Computed properties of SrLa2S2Se2 (Cc)

The starting structure is that of SrLa2S4 (I-42d), with half of the S replaced by Se in one ordered arrangement.

How was it computed?
Structure relaxed by PBEsol in the program VASP. Relaxed separately: the machine-learned potential SevenNet-0.

Computing times, on virtual CPUs of a shared server
Method | k-points | One run
PBEsol (VASP) | 4×4×4 | 2.9 min on 6 CPUs
LAK (VASP) | 4×4×4 | 3.7 min on 16 CPUs
HSE06 (VASP) | 2×2×2 | 6.5 min on 4 CPUs
SevenNet-0 | n/a | under 1 s on 1 CPU
One run is the wall time to compute the 14-atom cell from scratch, at fixed geometry with those k-points, plus any analysis of its bands, orbitals and charges, which differs between methods.

The formation energy's elemental references include the S8 molecule.

Where are the atoms?
data_SrLa2S2Se2
_symmetry_space_group_name_H-M 'Cc'
_symmetry_Int_Tables_number 9
_cell_length_a 8.826
_cell_length_b 12.558
_cell_length_c 7.626
_cell_angle_alpha 90
_cell_angle_beta 124.94
_cell_angle_gamma 90
loop_
_atom_site_label
_atom_site_fract_x
_atom_site_fract_y
_atom_site_fract_z
S1 0.116 0.0002 0.595
S2 0.0567 0.5771 0.2512
Se1 0.0252 0.249 0.4052
Se2 0.3026 0.3264 0.25
Sr1 0.3734 0.1179 0.4961
La1 0.1913 0.1816 0.8802
La2 0.3097 0.5617 0.1223

Sr has 4 S at 2.96 to 3.14 and 4 Se at 3.07 to 3.19 Å; La has 4 S at 2.92 to 3.20 and 4 Se at 2.97 to 3.15 Å.

What does the calculation predict?
Property | Method and value
Formation energy (eV/atom) | PBEsol gives −2.152, SevenNet-0 gives −2.116
Bulk modulus (GPa) | SevenNet-0 gives 55

PW91 in the program GPAW has no result, as it didn't converge within the allowed steps.

What is known of its stability?
At 0 K, SevenNet-0 finds no imaginary vibration at the zone centre.